Relaxed structures: Ru

Biaxial strain was applied to pure Ru in the (111) plane. Positive strain is tensile. The atoms and the rest of the lattice relaxed, so that the only stress is the imposed one.

Ru (Fm-3m), relaxed in rSCAN (VASP):
{"group": "Fm-3m", "cell": {"a": 3.788}, "sites": [["Ru", "4a", 0, 0, 0]]}

Ru (Fm-3m), -1% biaxial strain in the (111) plane, relaxed in r2SCAN (our DFT code):
{"group": "R-3m", "cell": {"a": 2.65, "c": 6.592}, "sites": [["Ru", "3a", 0, 0, 0]]}

Ru (Fm-3m), -1% biaxial strain in the (111) plane, relaxed in PBEsol (Quantum ESPRESSO):
{"group": "R-3m", "cell": {"a": 2.64, "c": 6.566}, "sites": [["Ru", "3a", 0, 0, 0]]}

Ru (Fm-3m), -1% biaxial strain in the (111) plane, relaxed in LDA (VASP):
{"group": "R-3m", "cell": {"a": 2.625, "c": 6.532}, "sites": [["Ru", "3a", 0, 0, 0]]}

Ru (Fm-3m), -1% biaxial strain in the (111) plane, relaxed in rSCAN (VASP):
{"group": "R-3m", "cell": {"a": 2.651, "c": 6.596}, "sites": [["Ru", "3a", 0, 0, 0]]}

Ru (Fm-3m), -0.5% biaxial strain in the (111) plane, relaxed in r2SCAN (our DFT code):
{"group": "R-3m", "cell": {"a": 2.663, "c": 6.574}, "sites": [["Ru", "3a", 0, 0, 0]]}

Ru (Fm-3m), -0.5% biaxial strain in the (111) plane, relaxed in PBEsol (Quantum ESPRESSO):
{"group": "R-3m", "cell": {"a": 2.653, "c": 6.548}, "sites": [["Ru", "3a", 0, 0, 0]]}

Ru (Fm-3m), -0.5% biaxial strain in the (111) plane, relaxed in LDA (VASP):
{"group": "R-3m", "cell": {"a": 2.639, "c": 6.514}, "sites": [["Ru", "3a", 0, 0, 0]]}

Ru (Fm-3m), -0.5% biaxial strain in the (111) plane, relaxed in rSCAN (VASP):
{"group": "R-3m", "cell": {"a": 2.665, "c": 6.578}, "sites": [["Ru", "3a", 0, 0, 0]]}

Ru (Fm-3m), +0.5% biaxial strain in the (111) plane, relaxed in r2SCAN (our DFT code):
{"group": "R-3m", "cell": {"a": 2.69, "c": 6.539}, "sites": [["Ru", "3a", 0, 0, 0]]}

Ru (Fm-3m), +0.5% biaxial strain in the (111) plane, relaxed in PBEsol (Quantum ESPRESSO):
{"group": "R-3m", "cell": {"a": 2.68, "c": 6.514}, "sites": [["Ru", "3a", 0, 0, 0]]}

Ru (Fm-3m), +0.5% biaxial strain in the (111) plane, relaxed in LDA (VASP):
{"group": "R-3m", "cell": {"a": 2.665, "c": 6.478}, "sites": [["Ru", "3a", 0, 0, 0]]}

Ru (Fm-3m), +0.5% biaxial strain in the (111) plane, relaxed in rSCAN (VASP):
{"group": "R-3m", "cell": {"a": 2.692, "c": 6.543}, "sites": [["Ru", "3a", 0, 0, 0]]}

Ru (Fm-3m), +1% biaxial strain in the (111) plane, relaxed in r2SCAN (our DFT code):
{"group": "R-3m", "cell": {"a": 2.703, "c": 6.522}, "sites": [["Ru", "3a", 0, 0, 0]]}

Ru (Fm-3m), +1% biaxial strain in the (111) plane, relaxed in PBEsol (Quantum ESPRESSO):
{"group": "R-3m", "cell": {"a": 2.693, "c": 6.497}, "sites": [["Ru", "3a", 0, 0, 0]]}

Ru (Fm-3m), +1% biaxial strain in the (111) plane, relaxed in LDA (VASP):
{"group": "R-3m", "cell": {"a": 2.679, "c": 6.461}, "sites": [["Ru", "3a", 0, 0, 0]]}

Ru (Fm-3m), +1% biaxial strain in the (111) plane, relaxed in rSCAN (VASP):
{"group": "R-3m", "cell": {"a": 2.705, "c": 6.526}, "sites": [["Ru", "3a", 0, 0, 0]]}

Ru (Fm-3m), +1% biaxial strain in the (111) plane, other dimensions held, relaxed in r2SCAN (our DFT code):
{"group": "R-3m", "cell": {"a": 2.703, "c": 6.557}, "sites": [["Ru", "3a", 0, 0, 0]]}

Ru (Fm-3m), +1% biaxial strain in the (111) plane, other dimensions held, relaxed in PBEsol (Quantum ESPRESSO):
{"group": "R-3m", "cell": {"a": 2.693, "c": 6.531}, "sites": [["Ru", "3a", 0, 0, 0]]}

Ru (Fm-3m), +1% biaxial strain in the (111) plane, other dimensions held, relaxed in LDA (VASP):
{"group": "R-3m", "cell": {"a": 2.679, "c": 6.496}, "sites": [["Ru", "3a", 0, 0, 0]]}

Ru (Fm-3m), +1% biaxial strain in the (111) plane, other dimensions held, relaxed in rSCAN (VASP):
{"group": "R-3m", "cell": {"a": 2.705, "c": 6.56}, "sites": [["Ru", "3a", 0, 0, 0]]}
